TaMoGe2Si2 (C2/m)

The starting structure is that of MoSi2 (I4/mmm), with 1/2 of the Si replaced by Ge and 1/2 of the Mo replaced by Ta in one ordered arrangement.

PBEsol: plane-wave DFT (GPAW), gave the structure
SevenNet-l3i5: machine-learned potential, relaxed for itself

Computing times, on virtual CPUs of a shared server
Method | k-points | One run
PBEsol (GPAW) | 12×12×6 | 3.1 min on 6 CPUs
SevenNet-l3i5 | n/a | under 1 s on 1 CPU
One run is the wall time to compute the 6-atom cell from scratch, at fixed geometry with those k-points, plus any analysis of its bands, orbitals and charges, which differs between methods.

The density of states is a broadened average over interpolated bands, and can be 20% or more from the value at the Fermi level itself.

Method | Formation energy (eV/atom) | Volume per atom (Å³) | Bulk modulus (GPa) | Density of states at E_F (states/eV per atom)
PBEsol | −0.377 | 14.64 | n/a | 0.28
SevenNet-l3i5 | −0.280 | 14.94 | 197 | n/a

It has no band gap in PBEsol, and the states at the Fermi level are mainly Mo d and Ta d.

At 0 K, SevenNet-l3i5 finds no imaginary vibration in a supercell of 48 atoms.

Monoclinic, C2/m (No. 12), with a = 8.786 Å, b = 3.280 Å, c = 6.568 Å, β = 111.9°
Si 4i (0.336, 0, 0.168)
Ge 4i (0.665, 0, 1/3)
Mo 2c (0, 0, 1/2)
Ta 2a (0, 0, 0)